Crystal record: ZnCdHg2S4 (Pm)

ZnCdHg2S4 was modelled from CdHgS2 (Pmn21; itself made from CdS by substitution) by making a 1 + 1 superlattice of Cd and Zn (001) planes ({0001} on the underlying hexagonal axes).

Method
The geometry is from PBEsol (VASP, 450 eV cutoff) under symmetry constraints. Single-point runs followed with the hybrid PBE0@PBE (GPAW). Values from the machine-learned potential PET-MAD-S 1.6 follow a separate relaxation.

Computing times, on virtual CPUs of a shared server
Method | k-points | One run
PBEsol (VASP) | 7×4×4 | not given
GLLB-SC (GPAW) | 7×4×4 | 2.4 min on 2 CPUs
PBE0@PBE (GPAW) | 4×2×2 | 2.2 min on 2 CPUs
PET-MAD-S 1.6 | n/a | under 1 s on 1 CPU
One run is the wall time to compute the 8-atom cell from scratch, at fixed geometry with those k-points, plus any analysis of its bands, orbitals and charges, which differs between methods.

Spin-orbit coupling is left out of the properties listed below, though the crystal holds Hg. The formation energy's elemental references include the S8 molecule.

Structure
The crystal is monoclinic (Pm). Its primitive cell in POSCAR format:
ZnCdHg2S4
1.0
-4.0416 0 0
0 0.0004 -6.6452
0 -7.035 0.0004
S Zn Cd Hg
4 1 1 2
Direct
0.5 0.6186 0.4124
0 0.117 0.6041
0 0.6495 0.9235
0.5 0.1128 0.062
0 0 0.9169
0.5 0.4936 0.0763
0.5 0.0017 0.4106
0 0.4989 0.5942

Zn has 4 S at 2.33 to 2.39 Å; Cd has 4 S at 2.51 to 2.53 Å; Hg has 4 S at 2.52 to 2.56 Å.

Stability
At 0 K, PET-MAD-S 1.6 finds no imaginary vibration in a supercell of 32 atoms.

Properties
Property | Method and value
Band gap (eV) | PBEsol gives 0.29, PBE0@PBE gives 2.03
Formation energy (eV/atom) | PBEsol gives −0.427, PET-MAD-S 1.6 gives −0.560
Volume per atom (Å³) | PBEsol gives 23.62, PET-MAD-S 1.6 gives 24.16
Bulk modulus (GPa) | PET-MAD-S 1.6 gives 60

The PBEsol gap is so narrow that the bands may be crossed or inverted.